Relaxed structures: CoFe

In CoFe, one Fe atom in 16 was replaced by Li, Si or Bi. All runs used one cell of 32 atoms, in which the atoms and the lattice relaxed.

Li substituting for Fe in CoFe (Pm-3m), 1 in 16, spin-polarized, relaxed in r2SCAN:
{"group": "Fm-3m", "cell": {"a": 11.326}, "sites": [["Co", "32f", 0.1246, 0.1246, 0.3754], ["Co", "32f", 0.1265, 0.1265, 0.1265], ["Fe", "4b", 0, 0, 0.5], ["Fe", "8c", 0.25, 0.25, 0.25], ["Fe", "24d", 0, 0.25, 0.25], ["Fe", "24e", 0, 0, 0.2477], ["Li", "4a", 0, 0, 0]]}

Li substituting for Fe in CoFe (Pm-3m), 1 in 16, spin-polarized, relaxed in PBEsol:
{"group": "Fm-3m", "cell": {"a": 11.19}, "sites": [["Co", "32f", 0.1246, 0.1246, 0.3754], ["Co", "32f", 0.126, 0.126, 0.126], ["Fe", "4b", 0, 0, 0.5], ["Fe", "8c", 0.25, 0.25, 0.25], ["Fe", "24d", 0, 0.25, 0.25], ["Fe", "24e", 0, 0, 0.2483], ["Li", "4a", 0, 0, 0]]}

Si substituting for Fe in CoFe (Pm-3m), 1 in 16, spin-polarized, relaxed in r2SCAN:
{"group": "Fm-3m", "cell": {"a": 11.336}, "sites": [["Co", "32f", 0.1248, 0.1248, 0.1248], ["Co", "32f", 0.125, 0.125, 0.375], ["Fe", "4b", 0, 0, 0.5], ["Fe", "8c", 0.25, 0.25, 0.25], ["Fe", "24d", 0, 0.25, 0.25], ["Fe", "24e", 0, 0, 0.2493], ["Si", "4a", 0, 0, 0]]}

Si substituting for Fe in CoFe (Pm-3m), 1 in 16, spin-polarized, relaxed in PBEsol:
{"group": "Fm-3m", "cell": {"a": 11.187}, "sites": [["Co", "32f", 0.1239, 0.1239, 0.1239], ["Co", "32f", 0.1253, 0.1253, 0.3747], ["Fe", "4b", 0, 0, 0.5], ["Fe", "8c", 0.25, 0.25, 0.25], ["Fe", "24d", 0, 0.25, 0.25], ["Fe", "24e", 0, 0, 0.2512], ["Si", "4a", 0, 0, 0]]}

Bi substituting for Fe in CoFe (Pm-3m), 1 in 16, spin-polarized, relaxed in r2SCAN:
{"group": "Fm-3m", "cell": {"a": 11.484}, "sites": [["Bi", "4a", 0, 0, 0], ["Co", "32f", 0.1246, 0.1246, 0.3754], ["Co", "32f", 0.1304, 0.1304, 0.1304], ["Fe", "4b", 0, 0, 0.5], ["Fe", "8c", 0.25, 0.25, 0.25], ["Fe", "24d", 0, 0.25, 0.25], ["Fe", "24e", 0, 0, 0.2543]]}

Bi substituting for Fe in CoFe (Pm-3m), 1 in 16, spin-polarized, relaxed in PBEsol:
{"group": "Fm-3m", "cell": {"a": 11.32}, "sites": [["Bi", "4a", 0, 0, 0], ["Co", "32f", 0.1251, 0.1251, 0.3749], ["Co", "32f", 0.1308, 0.1308, 0.1308], ["Fe", "4b", 0, 0, 0.5], ["Fe", "8c", 0.25, 0.25, 0.25], ["Fe", "24d", 0, 0.25, 0.25], ["Fe", "24e", 0, 0, 0.2558]]}

Bi substituting for Fe in CoFe (Pm-3m), 1 in 16, spin-polarized, relaxed in r2SCAN+rVV10:
{"group": "Fm-3m", "cell": {"a": 11.442}, "sites": [["Bi", "4a", 0, 0, 0], ["Co", "32f", 0.1246, 0.1246, 0.3754], ["Co", "32f", 0.1303, 0.1303, 0.1303], ["Fe", "4b", 0, 0, 0.5], ["Fe", "8c", 0.25, 0.25, 0.25], ["Fe", "24d", 0, 0.25, 0.25], ["Fe", "24e", 0, 0, 0.2543]]}
